Relaxed structures: Pd5Ni

In Pd5Ni, every Ni atom was replaced by Mg, Cu or Pt. Each began in the structure of Pd5Ni, and the atoms and the lattice relaxed within its symmetry.

Pd5Ni (P-62m), spin-polarized, relaxed in PBEsol (our DFT code):
{"group": "P-62m", "cell": {"a": 4.674, "c": 4.454}, "sites": [["Ni", "1a", 0, 0, 0], ["Pd", "2c", "1/3", "2/3", 0], ["Pd", "3g", 0, 0.3276, 0.5]]}

Pd5Ni (P-62m), spin-polarized, relaxed in MS-PBEl (VASP):
{"group": "P-62m", "cell": {"a": 4.674, "c": 4.533}, "sites": [["Ni", "1a", 0, 0, 0], ["Pd", "2c", "1/3", "2/3", 0], ["Pd", "3g", 0, 0.3305, 0.5]]}

Pd5Ni (P-62m), spin-polarized, relaxed in HSEsol (our DFT code):
{"group": "P-62m", "cell": {"a": 4.647, "c": 4.532}, "sites": [["Ni", "1a", 0, 0, 0], ["Pd", "2c", "1/3", "2/3", 0], ["Pd", "3g", 0, 0.3291, 0.5]]}

Pd5Ni (P-62m), spin-polarized, relaxed in HSE06 (our DFT code):
{"group": "P-62m", "cell": {"a": 4.703, "c": 4.586}, "sites": [["Ni", "1a", 0, 0, 0], ["Pd", "2c", "1/3", "2/3", 0], ["Pd", "3g", 0, 0.3279, 0.5]]}

Pd5Mg (P-62m), relaxed in PBEsol (our DFT code):
{"group": "P-62m", "cell": {"a": 4.776, "c": 4.501}, "sites": [["Mg", "1a", 0, 0, 0], ["Pd", "2c", "1/3", "2/3", 0], ["Pd", "3g", 0, 0.3376, 0.5]]}

Pd5Mg (P-62m), relaxed in HSEsol (our DFT code):
{"group": "P-62m", "cell": {"a": 4.77, "c": 4.475}, "sites": [["Mg", "1a", 0, 0, 0], ["Pd", "2c", "1/3", "2/3", 0], ["Pd", "3g", 0, 0.3336, 0.5]]}

Pd5Mg (P-62m), relaxed in HSE06 (our DFT code):
{"group": "P-62m", "cell": {"a": 4.816, "c": 4.537}, "sites": [["Mg", "1a", 0, 0, 0], ["Pd", "2c", "1/3", "2/3", 0], ["Pd", "3g", 0, 0.3329, 0.5]]}

Pd5Cu (P-62m), relaxed in PBEsol (our DFT code):
{"group": "P-62m", "cell": {"a": 4.683, "c": 4.471}, "sites": [["Cu", "1a", 0, 0, 0], ["Pd", "2c", "1/3", "2/3", 0], ["Pd", "3g", 0, 0.3296, 0.5]]}

Pd5Cu (P-62m), relaxed in HSEsol (our DFT code):
{"group": "P-62m", "cell": {"a": 4.653, "c": 4.508}, "sites": [["Cu", "1a", 0, 0, 0], ["Pd", "2c", "1/3", "2/3", 0], ["Pd", "3g", 0, 0.3288, 0.5]]}

Pd5Cu (P-62m), relaxed in HSE06 (our DFT code):
{"group": "P-62m", "cell": {"a": 4.709, "c": 4.561}, "sites": [["Cu", "1a", 0, 0, 0], ["Pd", "2c", "1/3", "2/3", 0], ["Pd", "3g", 0, 0.3286, 0.5]]}

Pd5Pt (P-62m), relaxed in MS-PBEl (VASP):
{"group": "P-62m", "cell": {"a": 4.711, "c": 4.62}, "sites": [["Pd", "2c", "1/3", "2/3", 0], ["Pd", "3g", 0, 0.3301, 0.5], ["Pt", "1a", 0, 0, 0]]}

Pd5Pt (P-62m), relaxed in HSEsol (our DFT code):
{"group": "P-62m", "cell": {"a": 4.664, "c": 4.624}, "sites": [["Pd", "2c", "1/3", "2/3", 0], ["Pd", "3g", 0, 0.3317, 0.5], ["Pt", "1a", 0, 0, 0]]}

Pd5Pt (P-62m), relaxed in HSE06 (our DFT code):
{"group": "P-62m", "cell": {"a": 4.714, "c": 4.673}, "sites": [["Pd", "2c", "1/3", "2/3", 0], ["Pd", "3g", 0, 0.3315, 0.5], ["Pt", "1a", 0, 0, 0]]}

Pd5Pt (P-62m), held on the lattice of Pd5Ni, relaxed in PBEsol (our DFT code):
{"group": "P-62m", "cell": {"a": 4.674, "c": 4.454}, "sites": [["Pd", "2c", "1/3", "2/3", 0], ["Pd", "3g", 0, 0.3318, 0.5], ["Pt", "1a", 0, 0, 0]]}

Pd5Pt (P-62m), held on the lattice of Pd5Ni, relaxed in r2SCAN (our DFT code):
{"group": "P-62m", "cell": {"a": 4.697, "c": 4.538}, "sites": [["Pd", "2c", "1/3", "2/3", 0], ["Pd", "3g", 0, 0.3315, 0.5], ["Pt", "1a", 0, 0, 0]]}

Pd5Pt (P-62m), held on the lattice of Pd5Ni, relaxed in HSEsol (our DFT code):
{"group": "P-62m", "cell": {"a": 4.647, "c": 4.531}, "sites": [["Pd", "2c", "1/3", "2/3", 0], ["Pd", "3g", 0, 0.3318, 0.5], ["Pt", "1a", 0, 0, 0]]}

Pd5Pt (P-62m), held on the lattice of Pd5Ni, relaxed in HSE06 (our DFT code):
{"group": "P-62m", "cell": {"a": 4.702, "c": 4.586}, "sites": [["Pd", "2c", "1/3", "2/3", 0], ["Pd", "3g", 0, 0.3315, 0.5], ["Pt", "1a", 0, 0, 0]]}
